Relaxed structures: PtNiCu6

Biaxial strain was applied to PtNiCu6 in the (001) plane. Positive strain is tensile. The atoms and the rest of the lattice relaxed, so that the only stress is the imposed one.

PtNiCu6 (P4/mmm), relaxed in PBE (VASP):
{"group": "P4/mmm", "cell": {"a": 3.682, "c": 7.277}, "sites": [["Cu", "1c", 0.5, 0.5, 0], ["Cu", "1d", 0.5, 0.5, 0.5], ["Cu", "4i", 0, 0.5, 0.2605], ["Ni", "1b", 0, 0, 0.5], ["Pt", "1a", 0, 0, 0]]}

PtNiCu6 (P4/mmm), relaxed in PBEsol (SIESTA):
{"group": "P4/mmm", "cell": {"a": 3.613, "c": 7.131}, "sites": [["Cu", "1c", 0.5, 0.5, 0], ["Cu", "1d", 0.5, 0.5, 0.5], ["Cu", "4i", 0, 0.5, 0.2612], ["Ni", "1b", 0, 0, 0.5], ["Pt", "1a", 0, 0, 0]]}

PtNiCu6 (P4/mmm), +1.5% biaxial strain in the (001) plane, relaxed in PBE (VASP):
{"group": "P4/mmm", "cell": {"a": 3.737, "c": 7.111}, "sites": [["Cu", "1c", 0.5, 0.5, 0], ["Cu", "1d", 0.5, 0.5, 0.5], ["Cu", "4i", 0, 0.5, 0.2608], ["Ni", "1b", 0, 0, 0.5], ["Pt", "1a", 0, 0, 0]]}

PtNiCu6 (P4/mmm), +1.5% biaxial strain in the (001) plane, relaxed in PBEsol (SIESTA):
{"group": "P4/mmm", "cell": {"a": 3.667, "c": 6.96}, "sites": [["Cu", "1c", 0.5, 0.5, 0], ["Cu", "1d", 0.5, 0.5, 0.5], ["Cu", "4i", 0, 0.5, 0.2615], ["Ni", "1b", 0, 0, 0.5], ["Pt", "1a", 0, 0, 0]]}

PtNiCu6 (P4/mmm), +3% biaxial strain in the (001) plane, relaxed in PBE (VASP):
{"group": "P4/mmm", "cell": {"a": 3.792, "c": 6.927}, "sites": [["Cu", "1c", 0.5, 0.5, 0], ["Cu", "1d", 0.5, 0.5, 0.5], ["Cu", "4i", 0, 0.5, 0.2614], ["Ni", "1b", 0, 0, 0.5], ["Pt", "1a", 0, 0, 0]]}

PtNiCu6 (P4/mmm), +3% biaxial strain in the (001) plane, relaxed in PBEsol (SIESTA):
{"group": "P4/mmm", "cell": {"a": 3.721, "c": 6.776}, "sites": [["Cu", "1c", 0.5, 0.5, 0], ["Cu", "1d", 0.5, 0.5, 0.5], ["Cu", "4i", 0, 0.5, 0.2621], ["Ni", "1b", 0, 0, 0.5], ["Pt", "1a", 0, 0, 0]]}

PtNiCu6 (P4/mmm), +4.5% biaxial strain in the (001) plane, relaxed in PBE (VASP):
{"group": "P4/mmm", "cell": {"a": 3.847, "c": 6.747}, "sites": [["Cu", "1c", 0.5, 0.5, 0], ["Cu", "1d", 0.5, 0.5, 0.5], ["Cu", "4i", 0, 0.5, 0.262], ["Ni", "1b", 0, 0, 0.5], ["Pt", "1a", 0, 0, 0]]}

PtNiCu6 (P4/mmm), +4.5% biaxial strain in the (001) plane, relaxed in PBEsol (SIESTA):
{"group": "P4/mmm", "cell": {"a": 3.776, "c": 6.586}, "sites": [["Cu", "1c", 0.5, 0.5, 0], ["Cu", "1d", 0.5, 0.5, 0.5], ["Cu", "4i", 0, 0.5, 0.2625], ["Ni", "1b", 0, 0, 0.5], ["Pt", "1a", 0, 0, 0]]}

PtNiCu6 (P4/mmm), +4.5% biaxial strain in the (001) plane, other dimensions held, relaxed in PBE (VASP):
{"group": "P4/mmm", "cell": {"a": 3.847, "c": 7.278}, "sites": [["Cu", "1c", 0.5, 0.5, 0], ["Cu", "1d", 0.5, 0.5, 0.5], ["Cu", "4i", 0, 0.5, 0.2597], ["Ni", "1b", 0, 0, 0.5], ["Pt", "1a", 0, 0, 0]]}

PtNiCu6 (P4/mmm), +4.5% biaxial strain in the (001) plane, other dimensions held, relaxed in PBEsol (SIESTA):
{"group": "P4/mmm", "cell": {"a": 3.776, "c": 7.131}, "sites": [["Cu", "1c", 0.5, 0.5, 0], ["Cu", "1d", 0.5, 0.5, 0.5], ["Cu", "4i", 0, 0.5, 0.2612], ["Ni", "1b", 0, 0, 0.5], ["Pt", "1a", 0, 0, 0]]}
